Relaxed structures: CdSiAsP

One point defect at a time was put into CdSiAsP: P vacancy; As-on-P antisite. The perfect cell has 32 atoms. Its lattice was held, and the atoms relaxed.

A neutral P vacancy in CdSiAsP (I212121), 32-atom cell, relaxed in r2SCAN:
{"group": "C2", "cell": {"a": 11.525, "b": 11.688, "c": 12.163, "beta": 118.28}, "sites": [["As", "4c", 0.093, 0.7972, 0.7408], ["As", "4c", 0.106, 0.3287, 0.7372], ["As", "4c", 0.1127, 0.0635, 0.2596], ["As", "4c", 0.1154, 0.5569, 0.2395], ["Cd", "4c", 0.1485, 0.4762, 0.5776], ["Cd", "4c", 0.1792, 0.9268, 0.6169], ["Cd", "4c", 0.1869, 0.1833, 0.1195], ["Cd", "4c", 0.1934, 0.696, 0.1175], ["P", "2a", 0, 0.3293, 0], ["P", "2a", 0, 0.8347, 0], ["P", "2b", 0, 0.0844, 0.5], ["P", "4c", 0.2437, 0.0345, 0.9926], ["P", "4c", 0.244, 0.2899, 0.5049], ["Si", "4c", 0.0563, 0.932, 0.8698], ["Si", "4c", 0.0605, 0.1917, 0.3803], ["Si", "4c", 0.0645, 0.4368, 0.882], ["Si", "4c", 0.0854, 0.6698, 0.3846]]}

A neutral P vacancy in CdSiAsP (I212121), 32-atom cell, relaxed in PBEsol:
{"group": "C2", "cell": {"a": 11.431, "b": 11.59, "c": 12.16, "beta": 118.03}, "sites": [["As", "4c", 0.0935, 0.7953, 0.7393], ["As", "4c", 0.1087, 0.3311, 0.7357], ["As", "4c", 0.1149, 0.0638, 0.2605], ["As", "4c", 0.118, 0.5564, 0.2398], ["Cd", "4c", 0.1468, 0.4796, 0.5742], ["Cd", "4c", 0.1789, 0.9257, 0.6159], ["Cd", "4c", 0.187, 0.1826, 0.1186], ["Cd", "4c", 0.1942, 0.6968, 0.1177], ["P", "2a", 0, 0.3269, 0], ["P", "2a", 0, 0.833, 0], ["P", "2b", 0, 0.0823, 0.5], ["P", "4c", 0.2432, 0.2918, 0.506], ["P", "4c", 0.2433, 0.0354, 0.9913], ["Si", "4c", 0.0554, 0.9312, 0.8684], ["Si", "4c", 0.0594, 0.1926, 0.38], ["Si", "4c", 0.0645, 0.4366, 0.882], ["Si", "4c", 0.087, 0.6675, 0.387]]}

A neutral As-on-P antisite in CdSiAsP (I212121), 32-atom cell, relaxed in r2SCAN:
32
Lattice="-5.7623 -5.8438 0 -5.7623 5.8438 0 5.7623 0 -10.7109" pbc="T T T"
As -1.627 -1.459 -9.393
As -4.087 1.474 -9.381
As 1.673 1.453 -9.387
As -1.669 4.392 -9.385
Si -2.841 0.015 -8.026
Si 2.877 -0.002 -7.989
Cd -0.045 2.872 -8.006
Cd 0.007 -2.927 -7.947
P -1.442 -4.666 -6.699
As -4.322 -1.23 -6.694
P 1.441 -1.178 -6.694
P -1.439 1.178 -6.69
Cd -2.837 -2.972 -5.382
Si -5.802 0.015 -5.362
Si 0.004 -0.002 -5.4
Cd -2.888 2.917 -5.441
As -4.554 -4.39 -4.002
As -7.017 -1.459 -3.996
As -1.212 -1.452 -4.003
As -4.557 1.474 -4.008
Si -5.772 -2.917 -2.636
Cd -8.66 0.006 -2.564
Cd -2.883 0.015 -2.605
Si -5.757 2.938 -2.618
P -4.319 -1.74 -1.365
P -1.441 1.746 -1.339
P -7.203 1.756 -1.339
P -4.325 4.103 -1.313
Si -2.886 -2.906 -0.06
Cd -5.746 0.006 -0.113
Cd 0.001 0.015 -0.073
Si -2.872 2.926 -0.041

A neutral As-on-P antisite in CdSiAsP (I212121), 32-atom cell, relaxed in PBEsol:
32
Lattice="-5.7154 -5.7952 0 -5.7154 5.7952 0 5.7154 0 -10.7336" pbc="T T T"
As -1.589 -1.446 -9.413
As 1.639 1.441 -9.407
As -4.074 1.463 -9.4
As -1.634 4.357 -9.407
Cd 0.007 -2.903 -7.956
Si -2.818 0.014 -8.046
Si 2.855 -0.002 -8.007
Cd -0.049 2.843 -8.019
P -1.427 -4.612 -6.715
As -4.287 -1.241 -6.709
P 1.429 -1.186 -6.709
P -1.43 1.184 -6.702
Cd -2.865 2.892 -5.461
Cd -2.809 -2.952 -5.398
Si -5.755 0.014 -5.371
Si 0.003 -0.002 -5.41
As -4.497 -4.355 -4.01
As -6.984 -1.446 -4.005
As -1.224 -1.438 -4.01
As -4.499 1.463 -4.017
Si -5.726 -2.892 -2.645
Cd -8.591 0.007 -2.56
Cd -2.86 0.018 -2.602
Si -5.71 2.914 -2.624
P -4.283 -1.708 -1.37
P -7.144 1.723 -1.342
P -1.429 1.715 -1.342
P -4.29 4.088 -1.313
Si -2.863 -2.881 -0.059
Cd -5.698 0.007 -0.123
Cd 0.002 0.018 -0.081
Si -2.847 2.904 -0.039
